Crystal record: Co2AgF6 (P42/mnm)

The starting structure is that of LiV2F6 (P42/mnm), with V replaced by Co, and Li replaced by Ag.

Method
VASP relaxed the atoms and the lattice in PBE+U, with PBE PAW potentials (F, Co, Ag), a 520 eV cutoff, Gaussian smearing of 0.05 eV, U = 3.32 eV on Co d and 5×5×2 k-points along the computed cell's own vectors. r2SCAN was run once at that geometry, with no U, from the same starting spins. The spins are collinear and spin–orbit coupling is left out, so no moment has an orbital part. An atom's moment is the part within a sphere round it, so the atoms' moments needn't add up to the cell's. In a test, such moments on V to Ni lay typically 0.2 to 0.4 μB from measured ordered moments. In a test, a search of spin orders like the one below ended with antiparallel spins for three in four known antiferromagnets, and with parallel ones for seven in eight ferromagnets.

Computing times, on virtual CPUs of a shared server
Method | k-points | Work | Runs | Total CPU time
PBE+U (VASP) | 5×5×2 | 1 cell of 18 atoms, relaxed | 25 | 21 h
r2SCAN (VASP) | 5×5×2 | 1 cell of 18 atoms, fixed geometry | 1 | 60 min
A total includes any relaxation, mostly from another method's geometry, and further runs for band edges, spin states, other properties or references, whose cells and meshes can differ.

In a metal, r2SCAN tends to overstate moments. The PBE+U formation energy is against the pure elements, each relaxed by the same method but with no U on Co. It includes the fitted corrections of Wang et al. (2021) that the Materials Project uses: −0.462 eV for each F and −1.638 eV for each Co. In a test on known compounds, such values lay typically 0.05 eV per atom from measured enthalpies, and over 0.18 in one case of ten. It doesn't show whether the crystal is stable against other compounds.

Structure
The crystal is tetragonal, P42/mnm (No. 136), with a = 4.819 Å, c = 10.099 Å. These and the sites are of the conventional cell, and the computed one has 18 atoms.

Element | Site | Position | Spin moment in PBE+U (μB) | Spin moment in r2SCAN (μB)
F | 8j | 0.2922, 0.2922, 0.3169 | 0.10 | 0.14
F | 4f | 0.3190, 0.3190, 0 | 0.13 | 0.12
Co | 4e | 0, 0, 0.3314 | 2.89 | 2.94
Ag | 2a | 0, 0, 0 | 0.46 | 0.29

Results
Net spin moment of the 18-atom cell: PBE+U gives 14.00 μB, r2SCAN gives 14.00 μB
Formation energy: PBE+U gives −2.035 eV/atom
Volume: PBE+U gives 13.03 Å³ per atom

In PBE+U the state given has parallel spins, and no gap or one of under 0.1 eV. Its spins started with sizes of 4 μB on Co. The crystal was first relaxed from a start with parallel spins, and two other patterns of signs were then tried at that geometry. The first state is the one given. The nearest other had antiparallel spins that cancel, and lay 5 meV per atom of Co above it. So small a difference leaves the true order open. The relaxation kept the symmetry of the atoms and their starting spins. Any distortions of under 0.02 Å were then averaged out.